Computed properties of Ti2WSi6 (C2/m)

The starting structure is that of TiSi2 (Immm), with 1/3 of the Ti replaced by W in one ordered arrangement.

How was it computed?
The geometry is from PBEsol (VASP, 450 eV cutoff) under symmetry constraints. Values from the machine-learned potential PET-MAD-S 1.6 follow a separate relaxation.

Computing times, on virtual CPUs of a shared server
Method | k-points | One run
PBEsol (VASP) | 10×10×3 | 2.6 min on 1 CPU
PET-MAD-S 1.6 | n/a | under 1 s on 1 CPU
One run is the wall time to compute the 9-atom cell from scratch, at fixed geometry with those k-points, plus any analysis of its bands, orbitals and charges, which differs between methods.

The density of states is a broadened average over interpolated bands, and can be 20% or more from the value at the Fermi level itself.

Where are the atoms?
The crystal is monoclinic (C2/m). Its primitive cell in POSCAR format:
Ti2WSi6
1.0
4.3386 -1.5651 -0.206
4.3386 1.5651 -0.206
-3.222 0 9.2347
Si Ti W
6 2 1
Direct
0.6688 0.6688 0.5553
0.3312 0.3312 0.4447
0.6672 0.6672 0.22
0.3334 0.3334 0.11
0.6666 0.6666 0.89
0.3328 0.3328 0.78
0.0002 0.0002 0.6693
0.9998 0.9998 0.3307
0 0 0

What does the calculation predict?
Formation energy (eV/atom): PBEsol gives −0.490, PET-MAD-S 1.6 gives −0.344
Volume per atom (Å³): PBEsol gives 13.70, PET-MAD-S 1.6 gives 13.72
Bulk modulus (GPa): PET-MAD-S 1.6 gives 143
Density of states at E_F (states/eV per atom): PBEsol gives 0.39

It has no band gap in PBEsol.

What is known of its stability?
At 0 K, PET-MAD-S 1.6 finds no imaginary vibration in a supercell of 36 atoms.